Orthorhombic MgB2CGe from first principles

This crystal was built from CdB2CGe (Pmn21; itself made from MgB2C2 by substitution) by replacing Cd by Mg.

How was it computed?
The geometry is from PBEsol (GPAW, 550 eV cutoff) under symmetry constraints. Values from the machine-learned potential PET-OMat-S follow a separate relaxation.

Computing times, on virtual CPUs of a shared server
Method | k-points | One run
PBEsol (GPAW) | 12×3×7 | 3 min on 2 CPUs
PET-OMat-S | n/a | under 1 s on 1 CPU
One run is the wall time to compute the 10-atom cell from scratch, at fixed geometry with those k-points, plus any analysis of its bands, orbitals and charges, which differs between methods.

A machine-learned potential finds that this structure, once disturbed, distorts and gains at least 138 meV per atom. The density of states is a broadened average over interpolated bands, and can be 20% or more from the value at the Fermi level itself. The formation energy's elemental references include diamond-cubic C.

Where are the atoms?
The crystal is orthorhombic (Pmn21). Its primitive cell in extended XYZ format, in Å:
10
Lattice="2.8071 0 0 0 9.5628 0 0 0 4.6582" pbc="T T T"
B 0 9.445 1.392
B 0 5.614 3.764
B 1.404 3.948 1.435
B 1.404 0.117 3.721
C 0 0.164 2.937
C 1.404 9.399 0.608
Ge 0 5.577 1.56
Ge 1.404 3.986 3.89
Mg 0 7.792 4.32
Mg 1.404 1.771 1.991

What does the calculation predict?
Formation energy (eV/atom): PBEsol gives 0.353, PET-OMat-S gives 0.313
Volume per atom (Å³): PBEsol gives 12.50, PET-OMat-S gives 12.74
Density of states at E_F (states/eV per atom): PBEsol gives 0.19

It has no band gap in PBEsol.

What is known of its stability?
At 0 K, PET-OMat-S finds it unstable, with imaginary vibration at the zone centre (down to 69i cm⁻¹). In PBEsol it is unstable against its elements.